Relaxed structures: Co4HfZrSi4

Shear strain was applied to Co4HfZrSi4 between [010] and [100]. The strain is the decrease of the right angle between them, in hundredths of a radian. Indices refer to the conventional cell of the ordered crystal (Cmmm). On the tetragonal axes of the simpler crystal in which Zr and Hf aren't told apart, [010] is of the type <001> and [100] is of the type <110>. Only the atoms relaxed in the strained cells.

Co4HfZrSi4 (Cmmm), +1.8% shear strain between [010] and [100], relaxed in PBEsol (Quantum ESPRESSO):
{"group": "P2/m", "cell": {"a": 5.228, "b": 5.228, "c": 5.405, "beta": 117.89}, "sites": [["Co", "2k", 0, 0.2493, 0.5], ["Co", "2l", 0.5, 0.2515, 0.5], ["Hf", "1e", 0.5, 0.5, 0], ["Si", "2m", 0.3768, 0, 0.756], ["Si", "2n", 0.123, 0.5, 0.2433], ["Zr", "1a", 0, 0, 0]]}

Co4HfZrSi4 (Cmmm), +1.8% shear strain between [010] and [100], relaxed in PBE (CP2K):
{"group": "P2/m", "cell": {"a": 5.283, "b": 5.283, "c": 5.452, "beta": 117.94}, "sites": [["Co", "2k", 0, 0.2495, 0.5], ["Co", "2l", 0.5, 0.2516, 0.5], ["Hf", "1e", 0.5, 0.5, 0], ["Si", "2m", 0.3772, 0, 0.757], ["Si", "2n", 0.1225, 0.5, 0.2422], ["Zr", "1a", 0, 0, 0]]}

Co4HfZrSi4 (Cmmm), +3.6% shear strain between [010] and [100], relaxed in PBEsol (Quantum ESPRESSO):
{"group": "P2/m", "cell": {"a": 5.229, "b": 5.228, "c": 5.364, "beta": 117.09}, "sites": [["Co", "2k", 0, 0.2482, 0.5], ["Co", "2l", 0.5, 0.2526, 0.5], ["Hf", "1e", 0.5, 0.5, 0], ["Si", "2m", 0.3756, 0, 0.756], ["Si", "2n", 0.1242, 0.5, 0.2433], ["Zr", "1a", 0, 0, 0]]}

Co4HfZrSi4 (Cmmm), +3.6% shear strain between [010] and [100], relaxed in PBE (CP2K):
{"group": "P2/m", "cell": {"a": 5.284, "b": 5.283, "c": 5.41, "beta": 117.15}, "sites": [["Co", "2k", 0, 0.2484, 0.5], ["Co", "2l", 0.5, 0.2527, 0.5], ["Hf", "1e", 0.5, 0.5, 0], ["Si", "2m", 0.376, 0, 0.757], ["Si", "2n", 0.1238, 0.5, 0.2422], ["Zr", "1a", 0, 0, 0]]}

Co4HfZrSi4 (Cmmm), +5.4% shear strain between [010] and [100], relaxed in PBEsol (Quantum ESPRESSO):
{"group": "P2/m", "cell": {"a": 5.23, "b": 5.228, "c": 5.323, "beta": 116.28}, "sites": [["Co", "2k", 0, 0.247, 0.5], ["Co", "2l", 0.5, 0.2538, 0.5], ["Hf", "1e", 0.5, 0.5, 0], ["Si", "2m", 0.3744, 0, 0.7561], ["Si", "2n", 0.1255, 0.5, 0.2433], ["Zr", "1a", 0, 0, 0]]}

Co4HfZrSi4 (Cmmm), +5.4% shear strain between [010] and [100], relaxed in PBE (CP2K):
{"group": "P2/m", "cell": {"a": 5.285, "b": 5.283, "c": 5.369, "beta": 116.34}, "sites": [["Co", "2k", 0, 0.2473, 0.5], ["Co", "2l", 0.5, 0.2539, 0.5], ["Hf", "1e", 0.5, 0.5, 0], ["Si", "2m", 0.3748, 0, 0.757], ["Si", "2n", 0.125, 0.5, 0.2422], ["Zr", "1a", 0, 0, 0]]}
